Relaxed structures: Ga4PAs3

In Ga4PAs3, every Ga atom was replaced by Al or In. Each began in the structure of Ga4PAs3, and the atoms and the lattice relaxed within its symmetry.

Ga4PAs3 (Cm), relaxed in r2SCAN (GPAW):
{"group": "Cm", "cell": {"a": 13.196, "b": 3.982, "c": 6.89, "beta": 100.06}, "sites": [["As", "2a", 0.1867, 0, 0.0597], ["As", "2a", 0.1882, 0.5, 0.5652], ["As", "2a", 0.4373, 0.5, 0.3123], ["Ga", "2a", 0.2486, 0.5, 0.2499], ["Ga", "2a", 0.2547, 0, 0.7511], ["Ga", "2a", 0.4977, 0.5, 0.9927], ["Ga", "2a", 0.4989, 0, 0.5063], ["P", "2a", 0.4378, 0, 0.8129]]}

Ga4PAs3 (Cm), relaxed in PW91 (SIESTA):
{"group": "Cm", "cell": {"a": 13.394, "b": 4.043, "c": 6.993, "beta": 100.07}, "sites": [["As", "2a", 0.1866, 0, 0.0594], ["As", "2a", 0.1882, 0.5, 0.5656], ["As", "2a", 0.4373, 0.5, 0.3123], ["Ga", "2a", 0.2485, 0.5, 0.25], ["Ga", "2a", 0.2552, 0, 0.7511], ["Ga", "2a", 0.4975, 0.5, 0.9916], ["Ga", "2a", 0.4988, 0, 0.5072], ["P", "2a", 0.4378, 0, 0.8128]]}

Al4PAs3 (Cm), relaxed in r2SCAN (GPAW):
{"group": "Cm", "cell": {"a": 13.206, "b": 3.984, "c": 6.896, "beta": 100.05}, "sites": [["Al", "2a", 0.2487, 0.5, 0.2499], ["Al", "2a", 0.2548, 0, 0.7512], ["Al", "2a", 0.4976, 0.5, 0.9924], ["Al", "2a", 0.4989, 0, 0.5064], ["As", "2a", 0.1865, 0, 0.0596], ["As", "2a", 0.1882, 0.5, 0.5653], ["As", "2a", 0.4374, 0.5, 0.3122], ["P", "2a", 0.4379, 0, 0.813]]}

Al4PAs3 (Cm), relaxed in PW91 (SIESTA):
{"group": "Cm", "cell": {"a": 13.349, "b": 4.028, "c": 6.97, "beta": 100.05}, "sites": [["Al", "2a", 0.2487, 0.5, 0.2499], ["Al", "2a", 0.255, 0, 0.7512], ["Al", "2a", 0.4974, 0.5, 0.992], ["Al", "2a", 0.4988, 0, 0.5069], ["As", "2a", 0.1865, 0, 0.0594], ["As", "2a", 0.1882, 0.5, 0.5654], ["As", "2a", 0.4374, 0.5, 0.3122], ["P", "2a", 0.4379, 0, 0.813]]}

In4PAs3 (Cm), relaxed in PW91 (SIESTA):
{"group": "Cm", "cell": {"a": 14.414, "b": 4.348, "c": 7.524, "beta": 100.07}, "sites": [["As", "2a", 0.1866, 0, 0.0595], ["As", "2a", 0.188, 0.5, 0.5653], ["As", "2a", 0.4373, 0.5, 0.312], ["In", "2a", 0.2487, 0.5, 0.2501], ["In", "2a", 0.2548, 0, 0.751], ["In", "2a", 0.4978, 0.5, 0.9928], ["In", "2a", 0.4988, 0, 0.5062], ["P", "2a", 0.438, 0, 0.8132]]}

Al4PAs3 (Cm), held on the lattice of Ga4PAs3, relaxed in r2SCAN (GPAW):
{"group": "Cm", "cell": {"a": 13.196, "b": 3.982, "c": 6.89, "beta": 100.06}, "sites": [["Al", "2a", 0.2487, 0.5, 0.2498], ["Al", "2a", 0.2548, 0, 0.7512], ["Al", "2a", 0.4976, 0.5, 0.9924], ["Al", "2a", 0.4989, 0, 0.5064], ["As", "2a", 0.1865, 0, 0.0596], ["As", "2a", 0.1882, 0.5, 0.5653], ["As", "2a", 0.4375, 0.5, 0.3122], ["P", "2a", 0.4379, 0, 0.813]]}

Al4PAs3 (Cm), held on the lattice of Ga4PAs3, relaxed in PW91 (SIESTA):
{"group": "Cm", "cell": {"a": 13.394, "b": 4.043, "c": 6.993, "beta": 100.07}, "sites": [["Al", "2a", 0.2487, 0.5, 0.2499], ["Al", "2a", 0.255, 0, 0.7512], ["Al", "2a", 0.4975, 0.5, 0.992], ["Al", "2a", 0.4988, 0, 0.5068], ["As", "2a", 0.1865, 0, 0.0595], ["As", "2a", 0.1882, 0.5, 0.5654], ["As", "2a", 0.4374, 0.5, 0.3122], ["P", "2a", 0.4379, 0, 0.813]]}
